Relaxed structures: TaWMo2C4

A uniaxial stress strained TaWMo2C4 along [1-100]. Positive strain is tensile. The atoms and the rest of the lattice relaxed, so that the only stress is the imposed one.

TaWMo2C4 (P-6m2), relaxed in PBEsol (GPAW):
{"group": "P-6m2", "cell": {"a": 3.602, "c": 8.586}, "sites": [["C", "1e", "2/3", "1/3", 0], ["C", "1f", "2/3", "1/3", 0.5], ["C", "2g", 0, 0, 0.248], ["Mo", "2i", "2/3", "1/3", 0.2477], ["Ta", "1b", 0, 0, 0.5], ["W", "1a", 0, 0, 0]]}

TaWMo2C4 (P-6m2), -3% uniaxial strain along [1-100], relaxed in PBEsol (GPAW):
{"group": "Amm2", "cell": {"a": 8.592, "b": 3.687, "c": 6.052}, "sites": [["C", "2a", 0, 0, 0.6628], ["C", "2b", 0.5, 0, 0.6617], ["C", "4c", 0.252, 0, 0.004], ["Mo", "4c", 0.2523, 0, 0.6637], ["Ta", "2a", 0, 0, 0.0046], ["W", "2b", 0.5, 0, 0.0022]]}

TaWMo2C4 (P-6m2), -1.5% uniaxial strain along [1-100], relaxed in PBEsol (GPAW):
{"group": "Amm2", "cell": {"a": 8.589, "b": 3.645, "c": 6.145}, "sites": [["C", "2a", 0, 0, 0.6648], ["C", "2b", 0.5, 0, 0.6642], ["C", "4c", 0.252, 0, 0.0019], ["Mo", "4c", 0.2523, 0, 0.6652], ["Ta", "2a", 0, 0, 0.0023], ["W", "2b", 0.5, 0, 0.0012]]}

TaWMo2C4 (P-6m2), +1.5% uniaxial strain along [1-100], relaxed in PBEsol (GPAW):
{"group": "Amm2", "cell": {"a": 8.581, "b": 3.558, "c": 6.333}, "sites": [["C", "2a", 0, 0, 0.3314], ["C", "2b", 0.5, 0, 0.331], ["C", "4c", 0.252, 0, 0.0018], ["Mo", "4c", 0.2523, 0, 0.3319], ["Ta", "2a", 0, 0, 0.0022], ["W", "2b", 0.5, 0, 0.0014]]}

TaWMo2C4 (P-6m2), +3% uniaxial strain along [1-100], relaxed in PBEsol (GPAW):
{"group": "Amm2", "cell": {"a": 8.572, "b": 3.517, "c": 6.426}, "sites": [["C", "2a", 0, 0, 0.3299], ["C", "2b", 0.5, 0, 0.3289], ["C", "4c", 0.2521, 0, 0.0035], ["Mo", "4c", 0.2523, 0, 0.3307], ["Ta", "2a", 0, 0, 0.004], ["W", "2b", 0.5, 0, 0.0022]]}

TaWMo2C4 (P-6m2), +3% uniaxial strain along [1-100], other dimensions held, relaxed in PBEsol (GPAW):
{"group": "Amm2", "cell": {"a": 8.586, "b": 3.602, "c": 6.426}, "sites": [["C", "2a", 0, 0, 0.3314], ["C", "2b", 0.5, 0, 0.3309], ["C", "4c", 0.2521, 0, 0.0018], ["Mo", "4c", 0.2523, 0, 0.3319], ["Ta", "2a", 0, 0, 0.0023], ["W", "2b", 0.5, 0, 0.0014]]}
